Relaxed structures: MgCdZn2O4

In MgCdZn2O4, every Cd atom was replaced by Cu, Ge, Sn or Hg. Each began in the structure of MgCdZn2O4, and the atoms and the lattice relaxed within its symmetry.

MgGeZn2O4 (Pm), held on the lattice of MgCdZn2O4, relaxed in PBEsol (VASP):
{"group": "Pm", "cell": {"a": 5.349, "b": 3.317, "c": 5.804, "beta": 90.25}, "sites": [["Ge", "1a", 0.5687, 0, 0.6604], ["Mg", "1a", 0.021, 0, 0.3276], ["O", "1a", 0.6523, 0, 0.2952], ["O", "1a", 0.9497, 0, 0.6669], ["O", "1b", 0.1379, 0.5, 0.1699], ["O", "1b", 0.6294, 0.5, 0.8545], ["Zn", "1b", 0.0113, 0.5, 0.8526], ["Zn", "1b", 0.5085, 0.5, 0.173]]}
